Relaxed structures: NaBa3N

Biaxial strain was applied to NaBa3N in the (10-10) plane. Positive strain is tensile. Indices refer to the conventional cell of the ordered crystal (P63/mmc). The atoms and the rest of the lattice relaxed, so that the only stress is the imposed one.

NaBa3N (P63/mmc), relaxed in PBEsol (GPAW):
{"group": "P6_3/mmc", "cell": {"a": 8.358, "c": 6.858}, "sites": [["Ba", "6h", 0.1442, 0.2884, 0.75], ["N", "2a", 0, 0, 0], ["Na", "2c", "1/3", "2/3", 0.25]]}

NaBa3N (P63/mmc), relaxed in LDA (SIESTA):
{"group": "P6_3/mmc", "cell": {"a": 8.037, "c": 6.67}, "sites": [["Ba", "6h", 0.1484, 0.2967, 0.75], ["N", "2a", 0, 0, 0], ["Na", "2c", "1/3", "2/3", 0.25]]}

NaBa3N (P63/mmc), -1% biaxial strain in the (10-10) plane, relaxed in PBEsol (GPAW):
{"group": "Cmcm", "cell": {"a": 8.273, "b": 14.591, "c": 6.789}, "sites": [["Ba", "4c", 0, 0.1437, 0.25], ["Ba", "8g", 0.2186, 0.0717, 0.75], ["N", "4a", 0, 0, 0], ["Na", "4c", 0, 0.3312, 0.75]]}

NaBa3N (P63/mmc), -1% biaxial strain in the (10-10) plane, relaxed in LDA (SIESTA):
{"group": "Cmcm", "cell": {"a": 7.957, "b": 14.047, "c": 6.603}, "sites": [["Ba", "4c", 0, 0.1479, 0.25], ["Ba", "8g", 0.225, 0.0734, 0.75], ["N", "4a", 0, 0, 0], ["Na", "4c", 0, 0.3304, 0.75]]}

NaBa3N (P63/mmc), -2% biaxial strain in the (10-10) plane, relaxed in PBEsol (GPAW):
{"group": "Cmcm", "cell": {"a": 8.189, "b": 14.706, "c": 6.721}, "sites": [["Ba", "4c", 0, 0.1431, 0.25], ["Ba", "8g", 0.2209, 0.0712, 0.75], ["N", "4a", 0, 0, 0], ["Na", "4c", 0, 0.329, 0.75]]}

NaBa3N (P63/mmc), -2% biaxial strain in the (10-10) plane, relaxed in LDA (SIESTA):
{"group": "Cmcm", "cell": {"a": 7.876, "b": 14.191, "c": 6.536}, "sites": [["Ba", "4c", 0, 0.1473, 0.25], ["Ba", "8g", 0.2276, 0.0725, 0.75], ["N", "4a", 0, 0, 0], ["Na", "4c", 0, 0.3269, 0.75]]}

NaBa3N (P63/mmc), -3% biaxial strain in the (10-10) plane, relaxed in PBEsol (GPAW):
{"group": "Cmcm", "cell": {"a": 8.106, "b": 14.853, "c": 6.652}, "sites": [["Ba", "4c", 0, 0.1424, 0.25], ["Ba", "8g", 0.2232, 0.0706, 0.75], ["N", "4a", 0, 0, 0], ["Na", "4c", 0, 0.3265, 0.75]]}

NaBa3N (P63/mmc), -3% biaxial strain in the (10-10) plane, relaxed in LDA (SIESTA):
{"group": "Cmcm", "cell": {"a": 7.796, "b": 14.316, "c": 6.47}, "sites": [["Ba", "4c", 0, 0.1467, 0.25], ["Ba", "8g", 0.2301, 0.072, 0.75], ["N", "4a", 0, 0, 0], ["Na", "4c", 0, 0.3245, 0.75]]}

NaBa3N (P63/mmc), -3% biaxial strain in the (10-10) plane, other dimensions held, relaxed in PBEsol (GPAW):
{"group": "Cmcm", "cell": {"a": 8.106, "b": 14.474, "c": 6.652}, "sites": [["Ba", "4c", 0, 0.1452, 0.25], ["Ba", "8g", 0.2231, 0.0723, 0.75], ["N", "4a", 0, 0, 0], ["Na", "4c", 0, 0.3296, 0.75]]}

NaBa3N (P63/mmc), -3% biaxial strain in the (10-10) plane, other dimensions held, relaxed in LDA (SIESTA):
{"group": "Cmcm", "cell": {"a": 7.796, "b": 13.921, "c": 6.47}, "sites": [["Ba", "4c", 0, 0.1497, 0.25], ["Ba", "8g", 0.2298, 0.074, 0.75], ["N", "4a", 0, 0, 0], ["Na", "4c", 0, 0.3283, 0.75]]}
